Crystal record: Ti2TaNbW4 (P2/m)

The starting structure is that of TiW (Cmmm), with 1/4 of the Ti replaced by Nb and 1/4 of the Ti replaced by Ta in one ordered arrangement.

How was it computed?
We optimised the atoms and lattice with plane-wave PBEsol in our DFT code, keeping the symmetry. For comparison we relaxed it with the machine-learned potential PET-OMat-S.

Computing times, on virtual CPUs of a shared Intel Xeon (Granite Rapids) server
Method | k-points | One run
PBEsol (our DFT code) | 14×4×8 | 3.5 min on 2 CPUs
SCAN (VASP) | 14×4×8 | not given
PET-OMat-S | n/a | under 1 s on 1 CPU
One run is the wall time to compute the 8-atom cell from scratch, at fixed geometry with those k-points, plus any analysis of its bands, orbitals and charges, which differs between methods.

The density of states is a broadened average over interpolated bands, and can be 20% or more from the value at the Fermi level itself. The k-mesh alone can make changes of about 3% in the density of states, so its trend here is hardly resolved.

What does the calculation predict?
Property | PBEsol | PET-OMat-S
Formation energy (eV/atom) | −0.035 | −0.022
Volume per atom (Å³) | 16.08 | 16.66
Bulk modulus (GPa) | 230 | 206
Density of states at E_F (states/eV per atom) | 1.15 | n/a
Shear modulus (GPa) | 71 | 53
Highest phonon at Γ (cm⁻¹) | 271 | 256

It has no band gap in PBEsol, and the states at the Fermi level are mainly Ti d and W d.

What is known of its stability?
At 0 K, PBEsol finds no imaginary vibration at the zone centre.

Where are the atoms?
Monoclinic, P2/m (No. 10), with a = 2.770 Å, b = 8.971 Å, c = 5.254 Å, β = 99.9°
Ti 1a (0, 0, 0), 1b (0, 1/2, 0)
Nb 1g (1/2, 0, 1/2)
Ta 1h (1/2, 1/2, 1/2)
W 4o (0.744, 0.250, 0.247)